Computed properties of Zr8Pt2InGa5 (I4/mmm)

Zr8Pt2InGa5 was modelled from Zr4AuIn3 (P4/mmm) by replacing Au by Pt, then replacing 83.3% of the In by Ga in an ordered pattern.

Method
Structure relaxed by r2SCAN in a DFT program. Relaxed separately: the hybrid HSE06 and PBEsol.

Computing times, on virtual CPUs of a shared AMD EPYC server
Method | k-points | One run
r2SCAN | 8×8×8 | 2.2 min on 2 CPUs
PBEsol | 8×8×8 | 1.9 min on 1 CPU
HSE06 | 8×8×8 | 88 s on 16 CPUs
One run is the wall time to compute the 16-atom cell from scratch, at fixed geometry with those k-points, plus any analysis of its bands, orbitals and charges, which differs between methods.

HSE06 tends to make a metal's bands too wide and its moments too large, so a GGA is often nearer to measurement. The density of states is a broadened average over interpolated bands, and can be 20% or more from the value at the Fermi level itself.

Structure
The crystal is tetragonal (I4/mmm). Its primitive cell in extended XYZ format, in Å:
16
Lattice="-3.0507 3.0507 0 -3.0507 -3.0507 0 3.0507 0 16.2601" pbc="T T T"
Zr 0 0 1.945
Zr -3.051 0 1.945
Zr 0 0 14.315
Zr -3.051 0 14.315
Zr 0 0 5.936
Zr -3.051 0 5.936
Zr 0 0 10.324
Zr -3.051 0 10.324
Ga -1.525 -1.525 8.13
Ga -1.525 -1.525 3.945
Ga -1.525 1.525 3.936
Ga -1.525 -1.525 12.315
Ga -1.525 1.525 12.324
In -1.525 1.525 8.13
Pt -1.525 -1.525 0.074
Pt -1.525 -1.525 16.186

Stability
At 0 K, PBEsol finds no imaginary vibration at the zone centre. Its r2SCAN energy of mixing from Zr4PtIn3 and Zr4PtGa3 in the P4/mmm structure is +6 meV/atom.

Properties
Formation energy (eV/atom): r2SCAN gives −0.666, HSE06 gives −0.672, PBEsol gives −0.649
Volume per atom (Å³): r2SCAN gives 18.92, HSE06 gives 18.88, PBEsol gives 18.37
Bulk modulus (GPa): PBEsol gives 123
Density of states within 0.4 eV of E_F (states/eV per atom): r2SCAN gives 0.63, HSE06 gives 0.52, PBEsol gives 0.67

It has no band gap in r2SCAN, and the states at the Fermi level are mainly Zr d. It has none in HSE06 either. The machine-learned potential SevenNet-l3i5 has no result, as it relaxes the crystal to another structure.